Relaxed structures: MgAc2O4

One point defect at a time was put into MgAc2O4: O vacancy (next to 2 Mg); Mg vacancy; Ac vacancy. The perfect cell has 35 atoms. Its lattice was held, and the atoms relaxed.

A neutral O vacancy (next to 2 Mg) in MgAc2O4 (I4/mmm), 35-atom cell, relaxed in r2SCAN:
{"group": "C2/m", "cell": {"a": 12.503, "b": 13.141, "c": 8.841, "beta": 135.0}, "sites": [["Ac", "4h", 0, 0.3636, 0.5], ["Ac", "8j", 0.1021, 0.1382, 0.8975], ["Ac", "8j", 0.1998, 0.3633, 0.3022], ["Mg", "2c", 0, 0, 0.5], ["Mg", "4i", 0.0997, 0.5, 0.9003], ["Mg", "4i", 0.1956, 0, 0.2927], ["O", "2b", 0, 0.5, 0], ["O", "4h", 0, 0.1732, 0.5], ["O", "4i", 0.0952, 0, 0.3912], ["O", "4i", 0.101, 0.5, 0.4034], ["O", "4i", 0.2015, 0, 0.797], ["O", "4i", 0.2052, 0.5, 0.8077], ["O", "8j", 0.0972, 0.3277, 0.896], ["O", "8j", 0.2007, 0.1728, 0.3009]]}

A neutral O vacancy (next to 2 Mg) in MgAc2O4 (I4/mmm), 35-atom cell, relaxed in PBEsol:
{"group": "C2/m", "cell": {"a": 12.44, "b": 13.021, "c": 8.797, "beta": 135.0}, "sites": [["Ac", "4h", 0, 0.3637, 0.5], ["Ac", "8j", 0.1026, 0.1387, 0.8969], ["Ac", "8j", 0.1997, 0.3632, 0.3027], ["Mg", "2c", 0, 0, 0.5], ["Mg", "4i", 0.0995, 0.5, 0.9001], ["Mg", "4i", 0.1942, 0, 0.2905], ["O", "2b", 0, 0.5, 0], ["O", "4h", 0, 0.1737, 0.5], ["O", "4i", 0.0941, 0, 0.3895], ["O", "4i", 0.1015, 0.5, 0.4043], ["O", "4i", 0.2019, 0, 0.7966], ["O", "4i", 0.2061, 0.5, 0.8091], ["O", "8j", 0.097, 0.3275, 0.8952], ["O", "8j", 0.1997, 0.173, 0.2997]]}

A neutral Mg vacancy in MgAc2O4 (I4/mmm), 35-atom cell, spin-polarized, relaxed in r2SCAN (doubtful: the result may have an error that comes from the set-up or the analysis):
{"group": "I4/m", "cell": {"a": 8.841, "c": 13.141}, "sites": [["Ac", "4e", 0, 0, 0.3664], ["Ac", "16i", 0.098, 0.2898, 0.1365], ["Mg", "8h", 0.0954, 0.2997, 0.5], ["O", "4c", 0, 0.5, 0], ["O", "4e", 0, 0, 0.1866], ["O", "8h", 0.0942, 0.7949, 0], ["O", "8h", 0.104, 0.7981, 0.5], ["O", "16i", 0.1045, 0.3002, 0.3277]]}

A neutral Mg vacancy in MgAc2O4 (I4/mmm), 35-atom cell, spin-polarized, relaxed in PBEsol (doubtful: the result may have an error that comes from the set-up or the analysis):
{"group": "I4/m", "cell": {"a": 8.797, "c": 13.021}, "sites": [["Ac", "4e", 0, 0, 0.3667], ["Ac", "16i", 0.0964, 0.289, 0.1356], ["Mg", "8h", 0.097, 0.3004, 0.5], ["O", "4c", 0, 0.5, 0], ["O", "4e", 0, 0, 0.1861], ["O", "8h", 0.0985, 0.7985, 0], ["O", "8h", 0.1026, 0.7984, 0.5], ["O", "16i", 0.1061, 0.2993, 0.3268]]}

A neutral Ac vacancy in MgAc2O4 (I4/mmm), 35-atom cell, spin-polarized, relaxed in r2SCAN:
{"group": "I4", "cell": {"a": 8.841, "c": 13.141}, "sites": [["Ac", "2a", 0, 0, 0.2263], ["Ac", "8c", 0.0955, 0.2962, 0.7398], ["Ac", "8c", 0.1078, 0.3026, 0.4611], ["Mg", "2a", 0, 0, 0.591], ["Mg", "8c", 0.0992, 0.2976, 0.0934], ["O", "2a", 0, 0, 0.4226], ["O", "2a", 0, 0, 0.7544], ["O", "4b", 0, 0.5, 0.1089], ["O", "8c", 0.0966, 0.7986, 0.5958], ["O", "8c", 0.1042, 0.7904, 0.1112], ["O", "8c", 0.1062, 0.3351, 0.9293], ["O", "8c", 0.118, 0.3062, 0.2753]]}

A neutral Ac vacancy in MgAc2O4 (I4/mmm), 35-atom cell, spin-polarized, relaxed in PBEsol:
{"group": "I4", "cell": {"a": 8.797, "c": 13.021}, "sites": [["Ac", "2a", 0, 0, 0.2259], ["Ac", "8c", 0.0951, 0.2953, 0.7398], ["Ac", "8c", 0.1071, 0.3028, 0.4613], ["Mg", "2a", 0, 0, 0.5914], ["Mg", "8c", 0.0989, 0.2974, 0.0934], ["O", "2a", 0, 0, 0.4216], ["O", "2a", 0, 0, 0.7553], ["O", "4b", 0, 0.5, 0.1092], ["O", "8c", 0.0963, 0.7983, 0.5953], ["O", "8c", 0.1046, 0.3367, 0.9285], ["O", "8c", 0.1047, 0.7901, 0.112], ["O", "8c", 0.1196, 0.3064, 0.2756]]}
